Relaxed structures: Al2C

In Al2C, one Al atom in 18 was replaced by Cd, Sn or Pb. All runs used one cell of 27 atoms, in which the atoms and the lattice relaxed.

Al2C (P-3m1), relaxed in r2SCAN:
{"group": "P-3m1", "cell": {"a": 3.077, "c": 4.483}, "sites": [["Al", "2d", "1/3", "2/3", 0.7689], ["C", "1a", 0, 0, 0]]}

Al2C (P-3m1), relaxed in PBEsol:
{"group": "P-3m1", "cell": {"a": 3.085, "c": 4.438}, "sites": [["Al", "2d", "1/3", "2/3", 0.766], ["C", "1a", 0, 0, 0]]}

Al2C (P-3m1), relaxed in r2SCAN+rVV10:
{"group": "P-3m1", "cell": {"a": 3.074, "c": 4.474}, "sites": [["Al", "2d", "1/3", "2/3", 0.7685], ["C", "1a", 0, 0, 0]]}

Cd substituting for Al in Al2C (P-3m1), 1 in 18, relaxed in r2SCAN:
{"group": "R3m", "cell": {"a": 9.318, "c": 13.532}, "sites": [["Al", "3a", 0, 0, 0.3005], ["Al", "3a", 0, 0, 0.6324], ["Al", "9b", 0.2166, 0.1083, 0.8138], ["Al", "9b", 0.2193, 0.1096, 0.1468], ["Al", "9b", 0.2216, 0.1108, 0.4781], ["Al", "18c", 0.0016, 0.3345, 0.9631], ["C", "9b", 0.103, 0.5515, 0.5493], ["C", "9b", 0.1102, 0.5551, 0.222], ["C", "9b", 0.1107, 0.5553, 0.8889], ["Cd", "3a", 0, 0, 0.9923]]}

Cd substituting for Al in Al2C (P-3m1), 1 in 18, relaxed in PBEsol:
{"group": "R3m", "cell": {"a": 9.331, "c": 13.405}, "sites": [["Al", "3a", 0, 0, 0.301], ["Al", "3a", 0, 0, 0.633], ["Al", "9b", 0.2175, 0.1088, 0.8128], ["Al", "9b", 0.2193, 0.1096, 0.1457], ["Al", "9b", 0.222, 0.111, 0.4774], ["Al", "18c", 0.0016, 0.3344, 0.9644], ["C", "9b", 0.1035, 0.5517, 0.5495], ["C", "9b", 0.1103, 0.5552, 0.2221], ["C", "9b", 0.1108, 0.5554, 0.8889], ["Cd", "3a", 0, 0, 0.9906]]}

Cd substituting for Al in Al2C (P-3m1), 1 in 18, relaxed in r2SCAN+rVV10:
{"group": "R3m", "cell": {"a": 9.312, "c": 13.485}, "sites": [["Al", "3a", 0, 0, 0.3006], ["Al", "3a", 0, 0, 0.6326], ["Al", "9b", 0.2167, 0.1084, 0.8135], ["Al", "9b", 0.2194, 0.1097, 0.1465], ["Al", "9b", 0.2217, 0.1108, 0.4779], ["Al", "18c", 0.0016, 0.3345, 0.9634], ["C", "9b", 0.1032, 0.5516, 0.5494], ["C", "9b", 0.1102, 0.5551, 0.222], ["C", "9b", 0.1107, 0.5553, 0.8889], ["Cd", "3a", 0, 0, 0.9921]]}

Sn substituting for Al in Al2C (P-3m1), 1 in 18, relaxed in r2SCAN:
{"group": "R3m", "cell": {"a": 9.278, "c": 13.572}, "sites": [["Al", "3a", 0, 0, 0.299], ["Al", "3a", 0, 0, 0.6314], ["Al", "9b", 0.2204, 0.4408, 0.8149], ["Al", "9b", 0.2212, 0.1106, 0.4765], ["Al", "9b", 0.2222, 0.4444, 0.4773], ["Al", "18c", 0.005, 0.3347, 0.2983], ["C", "9b", 0.1088, 0.5544, 0.5544], ["C", "9b", 0.1109, 0.2217, 0.2204], ["C", "9b", 0.111, 0.5555, 0.2211], ["Sn", "3a", 0, 0, 0.9854]]}

Sn substituting for Al in Al2C (P-3m1), 1 in 18, relaxed in PBEsol:
{"group": "R3m", "cell": {"a": 9.288, "c": 13.5}, "sites": [["Al", "3a", 0, 0, 0.2995], ["Al", "3a", 0, 0, 0.632], ["Al", "9b", 0.2203, 0.4406, 0.8141], ["Al", "9b", 0.2215, 0.1108, 0.4759], ["Al", "9b", 0.2221, 0.4442, 0.4766], ["Al", "18c", 0.0048, 0.3347, 0.2992], ["C", "9b", 0.1089, 0.5545, 0.5545], ["C", "9b", 0.1109, 0.2217, 0.2204], ["C", "9b", 0.111, 0.5555, 0.2211], ["Sn", "3a", 0, 0, 0.9855]]}

Sn substituting for Al in Al2C (P-3m1), 1 in 18, relaxed in r2SCAN+rVV10:
{"group": "R3m", "cell": {"a": 9.27, "c": 13.544}, "sites": [["Al", "3a", 0, 0, 0.2991], ["Al", "3a", 0, 0, 0.6316], ["Al", "9b", 0.2204, 0.4407, 0.8147], ["Al", "9b", 0.2213, 0.1106, 0.4764], ["Al", "9b", 0.2222, 0.4444, 0.4772], ["Al", "18c", 0.0049, 0.3347, 0.2985], ["C", "9b", 0.1088, 0.5544, 0.5545], ["C", "9b", 0.1108, 0.2217, 0.2204], ["C", "9b", 0.111, 0.5555, 0.2211], ["Sn", "3a", 0, 0, 0.9854]]}

Pb substituting for Al in Al2C (P-3m1), 1 in 18, relaxed in r2SCAN:
{"group": "R3m", "cell": {"a": 9.312, "c": 13.663}, "sites": [["Al", "3a", 0, 0, 0.2986], ["Al", "3a", 0, 0, 0.6306], ["Al", "9b", 0.2192, 0.4384, 0.8169], ["Al", "9b", 0.2207, 0.1103, 0.8114], ["Al", "9b", 0.2208, 0.1104, 0.4758], ["Al", "18c", 0.0062, 0.3351, 0.2974], ["C", "9b", 0.1075, 0.5538, 0.5533], ["C", "9b", 0.1107, 0.2215, 0.2195], ["C", "9b", 0.111, 0.5555, 0.2205], ["Pb", "3a", 0, 0, 0.9939]]}

Pb substituting for Al in Al2C (P-3m1), 1 in 18, relaxed in PBEsol:
{"group": "R3m", "cell": {"a": 9.323, "c": 13.577}, "sites": [["Al", "3a", 0, 0, 0.2992], ["Al", "3a", 0, 0, 0.6312], ["Al", "9b", 0.2191, 0.4382, 0.816], ["Al", "9b", 0.221, 0.1105, 0.8106], ["Al", "9b", 0.2212, 0.1106, 0.4752], ["Al", "18c", 0.006, 0.3352, 0.2984], ["C", "9b", 0.1078, 0.5539, 0.5534], ["C", "9b", 0.1108, 0.2216, 0.2195], ["C", "9b", 0.111, 0.5555, 0.2205], ["Pb", "3a", 0, 0, 0.9936]]}

Pb substituting for Al in Al2C (P-3m1), 1 in 18, relaxed in r2SCAN+rVV10:
{"group": "R3m", "cell": {"a": 9.303, "c": 13.63}, "sites": [["Al", "3a", 0, 0, 0.2987], ["Al", "3a", 0, 0, 0.6308], ["Al", "9b", 0.2191, 0.4383, 0.8166], ["Al", "9b", 0.2207, 0.1104, 0.8112], ["Al", "9b", 0.2209, 0.1105, 0.4757], ["Al", "18c", 0.0062, 0.3351, 0.2976], ["C", "9b", 0.1076, 0.5538, 0.5534], ["C", "9b", 0.1107, 0.2215, 0.2195], ["C", "9b", 0.111, 0.5555, 0.2206], ["Pb", "3a", 0, 0, 0.9939]]}
